Relaxed structures: NbW2MoSe8

The amount of Bi in NbW2MoSe8 was varied, by putting it in place of one W atom in cells of 48 and 24 atoms. In each cell the atoms and the lattice relaxed.

Bi substituting for W in NbW2MoSe8 (P-6m2), 12.5% Bi, relaxed in r2SCAN+D3(BJ) (VASP):
{"group": "P3m1", "cell": {"a": 6.782, "c": 25.777}, "sites": [["Bi", "1a", 0, 0, 0.7502], ["Mo", "1b", "1/3", "2/3", 0.4997], ["Mo", "3d", 0.3334, 0.1667, 0.4998], ["Nb", "1b", "1/3", "2/3", 0.9999], ["Nb", "3d", 0.3437, 0.1719, 0.9998], ["Se", "1a", 0, 0, 0.0633], ["Se", "1a", 0, 0, 0.4367], ["Se", "1a", 0, 0, 0.563], ["Se", "1a", 0, 0, 0.9363], ["Se", "1b", "1/3", "2/3", 0.187], ["Se", "1b", "1/3", "2/3", 0.3137], ["Se", "1b", "1/3", "2/3", 0.6888], ["Se", "1b", "1/3", "2/3", 0.8113], ["Se", "3d", 0.0004, 0.5002, 0.5629], ["Se", "3d", 0.0016, 0.5008, 0.0657], ["Se", "3d", 0.0023, 0.5012, 0.9341], ["Se", "3d", 0.3332, 0.1666, 0.187], ["Se", "3d", 0.3333, 0.1667, 0.3137], ["Se", "3d", 0.3611, 0.1806, 0.6826], ["Se", "3d", 0.3617, 0.1808, 0.8174], ["Se", "3d", 0.5001, 0.0002, 0.4366], ["W", "1a", 0, 0, 0.2504], ["W", "3d", 0.5, 0.0001, 0.2503], ["W", "3d", 0.5063, 0.0125, 0.75]]}

Bi substituting for W in NbW2MoSe8 (P-6m2), 12.5% Bi, relaxed in rev-vdW-DF2 (VASP):
{"group": "P3m1", "cell": {"a": 6.774, "c": 25.812}, "sites": [["Bi", "1a", 0, 0, 0.7506], ["Mo", "1b", "1/3", "2/3", 0.4994], ["Mo", "3d", 0.3334, 0.1667, 0.4997], ["Nb", "1b", "1/3", "2/3", 0.0001], ["Nb", "3d", 0.3342, 0.1671, 0.9998], ["Se", "1a", 0, 0, 0.0656], ["Se", "1a", 0, 0, 0.4358], ["Se", "1a", 0, 0, 0.5635], ["Se", "1a", 0, 0, 0.934], ["Se", "1b", "1/3", "2/3", 0.186], ["Se", "1b", "1/3", "2/3", 0.3143], ["Se", "1b", "1/3", "2/3", 0.6887], ["Se", "1b", "1/3", "2/3", 0.8121], ["Se", "3d", 0.0006, 0.5003, 0.5634], ["Se", "3d", 0.0011, 0.5006, 0.9338], ["Se", "3d", 0.3333, 0.1666, 0.186], ["Se", "3d", 0.3333, 0.1667, 0.3143], ["Se", "3d", 0.3628, 0.1814, 0.6814], ["Se", "3d", 0.3634, 0.1817, 0.8194], ["Se", "3d", 0.5001, 0.0002, 0.066], ["Se", "3d", 0.5001, 0.0003, 0.4357], ["W", "1a", 0, 0, 0.2501], ["W", "3d", 0.5, 0, 0.2501], ["W", "3d", 0.507, 0.0139, 0.7504]]}

Bi substituting for W in NbW2MoSe8 (P-6m2), 25% Bi, relaxed in r2SCAN+D3(BJ) (VASP):
24
Lattice="1.6868 2.9217 0 -3.3736 0 0 0 0 52.5684" pbc="T T T"
Se 0 1.948 1.562
Se -1.687 0.974 4.698
W 0 1.948 6.337
Se -1.687 0.974 7.975
Se 0 1.948 11.151
Mo -1.687 0.974 12.784
Se 0 1.948 14.418
Se -1.687 0.974 17.567
Bi 0 1.948 19.73
Se -1.687 0.974 21.847
Se 0 1.948 24.953
Nb -1.687 0.974 26.643
Se 0 1.948 28.334
Se -1.687 0.974 31.469
W 0 1.948 33.107
Se -1.687 0.974 34.746
Se 0 1.948 37.915
Mo -1.687 0.974 39.548
Se 0 1.948 41.181
Se -1.687 0.974 44.344
W 0 1.948 45.982
Se -1.687 0.974 47.621
Se 0 1.948 50.751
Nb -1.687 0.974 52.44

Bi substituting for W in NbW2MoSe8 (P-6m2), 25% Bi, relaxed in rev-vdW-DF2 (VASP):
24
Lattice="1.6819 2.9132 0 -3.3638 0 0 0 0 52.8304" pbc="T T T"
Se 0 1.942 1.578
Se -1.682 0.971 4.677
W 0 1.942 6.34
Se -1.682 0.971 8.004
Se 0 1.942 11.141
Mo -1.682 0.971 12.796
Se 0 1.942 14.453
Se -1.682 0.971 17.575
Bi 0 1.942 19.834
Se -1.682 0.971 22.064
Se 0 1.942 25.101
Nb -1.682 0.971 26.813
Se 0 1.942 28.531
Se -1.682 0.971 31.629
W 0 1.942 33.293
Se -1.682 0.971 34.957
Se 0 1.942 38.1
Mo -1.682 0.971 39.755
Se 0 1.942 41.411
Se -1.682 0.971 44.553
W 0 1.942 46.217
Se -1.682 0.971 47.881
Se 0 1.942 50.981
Nb -1.682 0.971 52.695
